Relaxed structures: Sc3Zr2Co2

The outermost plane of Sc on both faces of a (001) film of Sc3Zr2Co2 was replaced by Y, Er or Lu. The film has 14 atoms in its cell. They relaxed, at the in-plane lattice that an earlier step gave it.

A (001) film of Sc3Zr2Co2, about 15 Å thick (on the ordered crystal's own axes), relaxed in PBEsol (VASP):
14
Lattice="3.2411 0 0 -1.6206 5.4485 0 0 0 26.8431" pbc="T T F"
Sc 0 3.505 6.641
Co 1.621 4.569 8.084
Zr 1.621 1.057 8.292
Sc 0 3.379 9.75
Zr 0 0.373 11.021
Co 1.621 2.205 11.457
Sc 0 3.603 12.932
Sc 1.621 1.154 13.911
Co 0 2.551 15.386
Zr 1.621 4.384 15.822
Sc 1.621 1.378 17.093
Zr 0 3.7 18.551
Co 0 0.187 18.759
Sc 1.621 1.252 20.202

A (001) film of Sc3Zr2Co2, about 15 Å thick (on the ordered crystal's own axes), relaxed in r2SCAN (our DFT code):
14
Lattice="3.2411 0 0 -1.6206 5.4485 0 0 0 26.8431" pbc="T T F"
Sc 0 3.509 6.443
Co 1.621 4.552 7.896
Zr 1.621 1.019 8.165
Sc 0 3.381 9.634
Zr 0 0.389 10.974
Co 1.621 2.214 11.413
Sc 0 3.598 12.902
Sc 1.621 1.159 13.941
Co 0 2.542 15.43
Zr 1.621 4.368 15.869
Sc 1.621 1.376 17.209
Zr 0 3.738 18.678
Co 0 0.205 18.947
Sc 1.621 1.248 20.4

A (001) film of Sc3Zr2Co2, about 15 Å thick (on the ordered crystal's own axes), with Y for the outermost Sc, relaxed in PBEsol (VASP):
14
Lattice="3.2411 0 0 -1.6206 5.4485 0 0 0 26.5532" pbc="T T F"
Y 0 3.461 6.284
Co 1.621 4.572 7.954
Zr 1.621 1.023 8.176
Sc 0 3.388 9.587
Zr 0 0.374 10.89
Co 1.621 2.211 11.305
Sc 0 3.598 12.784
Sc 1.621 1.159 13.769
Co 0 2.545 15.248
Zr 1.621 4.383 15.663
Sc 1.621 1.369 16.967
Zr 0 3.734 18.378
Co 0 0.185 18.599
Y 1.621 1.296 20.269

A (001) film of Sc3Zr2Co2, about 15 Å thick (on the ordered crystal's own axes), with Y for the outermost Sc, relaxed in r2SCAN (our DFT code):
14
Lattice="3.2411 0 0 -1.6206 5.4485 0 0 0 26.5532" pbc="T T F"
Y 0 3.533 6.048
Co 1.621 4.561 7.799
Zr 1.621 1.004 8.025
Sc 0 3.395 9.476
Zr 0 0.393 10.838
Co 1.621 2.218 11.263
Sc 0 3.594 12.758
Sc 1.621 1.162 13.795
Co 0 2.539 15.29
Zr 1.621 4.363 15.715
Sc 1.621 1.362 17.077
Zr 0 3.752 18.529
Co 0 0.196 18.755
Y 1.621 1.224 20.505

A (001) film of Sc3Zr2Co2, about 15 Å thick (on the ordered crystal's own axes), with Lu for the outermost Sc, relaxed in PBEsol (VASP):
14
Lattice="3.2411 0 0 -1.6206 5.4485 0 0 0 26.5532" pbc="T T F"
Lu 0 3.427 6.372
Co 1.621 4.58 7.953
Zr 1.621 1.04 8.159
Sc 0 3.394 9.59
Zr 0 0.378 10.886
Co 1.621 2.212 11.305
Sc 0 3.6 12.782
Sc 1.621 1.157 13.771
Co 0 2.545 15.248
Zr 1.621 4.379 15.667
Sc 1.621 1.363 16.963
Zr 0 3.717 18.394
Co 0 0.177 18.6
Lu 1.621 1.33 20.182

A (001) film of Sc3Zr2Co2, about 15 Å thick (on the ordered crystal's own axes), with Lu for the outermost Sc, relaxed in r2SCAN (our DFT code):
14
Lattice="3.2411 0 0 -1.6206 5.4485 0 0 0 26.5532" pbc="T T F"
Lu 0 3.435 6.175
Co 1.621 4.564 7.775
Zr 1.621 1.01 8.031
Sc 0 3.397 9.477
Zr 0 0.392 10.841
Co 1.621 2.217 11.264
Sc 0 3.594 12.753
Sc 1.621 1.163 13.8
Co 0 2.539 15.29
Zr 1.621 4.365 15.713
Sc 1.621 1.36 17.076
Zr 0 3.747 18.522
Co 0 0.193 18.779
Lu 1.621 1.322 20.378
